Relaxed structures: W3MoGeSi7

Biaxial strain was applied to W3MoGeSi7 in the (010) plane. Positive strain is tensile. Indices refer to the conventional cell of the ordered crystal (Amm2). The atoms and the rest of the lattice relaxed, so that the only stress is the imposed one.

W3MoGeSi7 (Amm2), -3% biaxial strain in the (010) plane, relaxed in r2SCAN (VASP):
{"group": "Amm2", "cell": {"a": 3.128, "b": 6.558, "c": 15.231}, "sites": [["Ge", "2b", 0.5, 0, 0.6667], ["Mo", "2b", 0.5, 0, 0.4991], ["Si", "2b", 0.5, 0, 0.1678], ["Si", "2b", 0.5, 0, 0.3336], ["Si", "2b", 0.5, 0, 0.8338], ["Si", "4d", 0, 0.245, 0.0815], ["Si", "4d", 0, 0.2484, 0.4171], ["W", "2b", 0.5, 0, 0.9997], ["W", "4d", 0, 0.2463, 0.2511]]}

W3MoGeSi7 (Amm2), -3% biaxial strain in the (010) plane, relaxed in PBE (VASP):
{"group": "Amm2", "cell": {"a": 3.144, "b": 6.596, "c": 15.359}, "sites": [["Ge", "2b", 0.5, 0, 0.6666], ["Mo", "2b", 0.5, 0, 0.4991], ["Si", "2b", 0.5, 0, 0.1676], ["Si", "2b", 0.5, 0, 0.3338], ["Si", "2b", 0.5, 0, 0.8339], ["Si", "4d", 0, 0.2451, 0.0815], ["Si", "4d", 0, 0.2482, 0.417], ["W", "2b", 0.5, 0, 0.9997], ["W", "4d", 0, 0.2459, 0.2512]]}

W3MoGeSi7 (Amm2), -1.5% biaxial strain in the (010) plane, relaxed in r2SCAN (VASP):
{"group": "Amm2", "cell": {"a": 3.176, "b": 6.506, "c": 15.466}, "sites": [["Ge", "2b", 0.5, 0, 0.6668], ["Mo", "2b", 0.5, 0, 0.4991], ["Si", "2b", 0.5, 0, 0.1681], ["Si", "2b", 0.5, 0, 0.3334], ["Si", "2b", 0.5, 0, 0.8338], ["Si", "4d", 0, 0.2449, 0.0812], ["Si", "4d", 0, 0.2484, 0.4172], ["W", "2b", 0.5, 0, 0.9997], ["W", "4d", 0, 0.2466, 0.2512]]}

W3MoGeSi7 (Amm2), -1.5% biaxial strain in the (010) plane, relaxed in PBE (VASP):
{"group": "Amm2", "cell": {"a": 3.193, "b": 6.54, "c": 15.597}, "sites": [["Ge", "2b", 0.5, 0, 0.6666], ["Mo", "2b", 0.5, 0, 0.499], ["Si", "2b", 0.5, 0, 0.1679], ["Si", "2b", 0.5, 0, 0.3336], ["Si", "2b", 0.5, 0, 0.8339], ["Si", "4d", 0, 0.245, 0.0812], ["Si", "4d", 0, 0.2482, 0.4171], ["W", "2b", 0.5, 0, 0.9997], ["W", "4d", 0, 0.2463, 0.2513]]}

W3MoGeSi7 (Amm2), +1.5% biaxial strain in the (010) plane, relaxed in r2SCAN (VASP):
{"group": "Amm2", "cell": {"a": 3.273, "b": 6.41, "c": 15.937}, "sites": [["Ge", "2b", 0.5, 0, 0.667], ["Mo", "2b", 0.5, 0, 0.4989], ["Si", "2b", 0.5, 0, 0.1688], ["Si", "2b", 0.5, 0, 0.3329], ["Si", "2b", 0.5, 0, 0.8336], ["Si", "4d", 0, 0.2448, 0.0804], ["Si", "4d", 0, 0.2484, 0.4175], ["W", "2b", 0.5, 0, 0.9997], ["W", "4d", 0, 0.2471, 0.2516]]}

W3MoGeSi7 (Amm2), +1.5% biaxial strain in the (010) plane, relaxed in PBE (VASP):
{"group": "Amm2", "cell": {"a": 3.29, "b": 6.438, "c": 16.072}, "sites": [["Ge", "2b", 0.5, 0, 0.6668], ["Mo", "2b", 0.5, 0, 0.4988], ["Si", "2b", 0.5, 0, 0.1686], ["Si", "2b", 0.5, 0, 0.3333], ["Si", "2b", 0.5, 0, 0.8338], ["Si", "4d", 0, 0.2448, 0.0805], ["Si", "4d", 0, 0.2482, 0.4173], ["W", "2b", 0.5, 0, 0.9997], ["W", "4d", 0, 0.2468, 0.2518]]}

W3MoGeSi7 (Amm2), +3% biaxial strain in the (010) plane, relaxed in r2SCAN (VASP):
{"group": "Amm2", "cell": {"a": 3.322, "b": 6.365, "c": 16.173}, "sites": [["Ge", "2b", 0.5, 0, 0.6674], ["Mo", "2b", 0.5, 0, 0.4988], ["Si", "2b", 0.5, 0, 0.1694], ["Si", "2b", 0.5, 0, 0.3326], ["Si", "2b", 0.5, 0, 0.8334], ["Si", "4d", 0, 0.2447, 0.0799], ["Si", "4d", 0, 0.2484, 0.4177], ["W", "2b", 0.5, 0, 0.9997], ["W", "4d", 0, 0.2472, 0.2519]]}

W3MoGeSi7 (Amm2), +3% biaxial strain in the (010) plane, relaxed in PBE (VASP):
{"group": "Amm2", "cell": {"a": 3.339, "b": 6.389, "c": 16.309}, "sites": [["Ge", "2b", 0.5, 0, 0.667], ["Mo", "2b", 0.5, 0, 0.4986], ["Si", "2b", 0.5, 0, 0.1691], ["Si", "2b", 0.5, 0, 0.3331], ["Si", "2b", 0.5, 0, 0.8336], ["Si", "4d", 0, 0.2448, 0.0799], ["Si", "4d", 0, 0.2482, 0.4175], ["W", "2b", 0.5, 0, 0.9996], ["W", "4d", 0, 0.247, 0.2521]]}

W3MoGeSi7 (Amm2), +3% biaxial strain in the (010) plane, other dimensions held, relaxed in r2SCAN (VASP):
{"group": "Amm2", "cell": {"a": 3.322, "b": 6.456, "c": 16.173}, "sites": [["Ge", "2b", 0.5, 0, 0.6675], ["Mo", "2b", 0.5, 0, 0.4988], ["Si", "2b", 0.5, 0, 0.1695], ["Si", "2b", 0.5, 0, 0.3325], ["Si", "2b", 0.5, 0, 0.8332], ["Si", "4d", 0, 0.2445, 0.0798], ["Si", "4d", 0, 0.2484, 0.4178], ["W", "2b", 0.5, 0, 0.9997], ["W", "4d", 0, 0.247, 0.2518]]}

W3MoGeSi7 (Amm2), +3% biaxial strain in the (010) plane, other dimensions held, relaxed in PBE (VASP):
{"group": "Amm2", "cell": {"a": 3.339, "b": 6.488, "c": 16.309}, "sites": [["Ge", "2b", 0.5, 0, 0.6672], ["Mo", "2b", 0.5, 0, 0.4987], ["Si", "2b", 0.5, 0, 0.1692], ["Si", "2b", 0.5, 0, 0.3329], ["Si", "2b", 0.5, 0, 0.8335], ["Si", "4d", 0, 0.2445, 0.0798], ["Si", "4d", 0, 0.2483, 0.4176], ["W", "2b", 0.5, 0, 0.9996], ["W", "4d", 0, 0.2467, 0.252]]}
